Monoclinic Y2Si2S7 from first principles

Y2Si2S7 was built from Y2Si2O7 (C2/m) by replacing O by S.

We optimised the atoms and lattice with plane-wave r2SCAN in our DFT code, keeping the symmetry. We then ran the hybrid HSE06 (VASP) on the result. For comparison we relaxed it with PBEsol (our DFT code) and the machine-learned potential SevenNet-l3i5.

Computing times, on virtual CPUs of a shared AMD EPYC server
Method | k-points | One run
r2SCAN (our DFT code) | 4×4×5 | 76 s on 1 CPU
PBEsol (our DFT code) | 4×4×5 | 51 s on 1 CPU
DSH (VASP) | 2×2×3 | not given
HSE06 (VASP) | 2×2×3 | not given
SevenNet-l3i5 | n/a | under 1 s on 1 CPU
One run is the wall time to compute the 11-atom cell from scratch, at fixed geometry with those k-points, plus any analysis of its bands, orbitals and charges, which differs between methods. One run of DSH (VASP) leaves out the run for its permittivity.

A machine-learned potential finds that this structure, once disturbed, distorts and gains at least 54 meV per atom. The formation energy's elemental references include the S8 molecule.

Property | r2SCAN | HSE06 | PBEsol | SevenNet-l3i5
Band gap (eV) | 1.85 | 2.47 | 1.32 | n/a
Formation energy (eV/atom) | −1.387 | n/a | −1.200 | −1.165
Volume per atom (Å³) | 24.47 | n/a | 23.72 | 24.95
Bulk modulus (GPa) | n/a | n/a | 51 | 53
Harmonic-mean electron mass (m_e) | 0.436 | n/a | 0.406 | n/a
Harmonic-mean hole mass (m_e) | 0.97 | n/a | 0.78 | n/a

In r2SCAN the gap is indirect; the valence edge is mainly S p; the conduction edge is mainly Y d and Si s.

At 0 K, r2SCAN finds it unstable, with imaginary vibration at the zone centre (down to 154i cm⁻¹).

{"space_group": "C2/m (No. 12)", "abc_angstrom": [8.704, 10.798, 5.854], "angles": [90, 101.86, 90], "sites": [["S", "2c", 0, 0, 0.5], ["S", "4i", 0.6061, 0, 0.2726], ["S", "8j", 0.2474, 0.1644, 0.2243], ["Si", "4i", 0.2255, 0, 0.4123], ["Y", "4g", 0, 0.3024, 0]]}

Y has 6 S at 2.71 to 2.81 Å; Si has 4 S at 2.11 to 2.13 Å.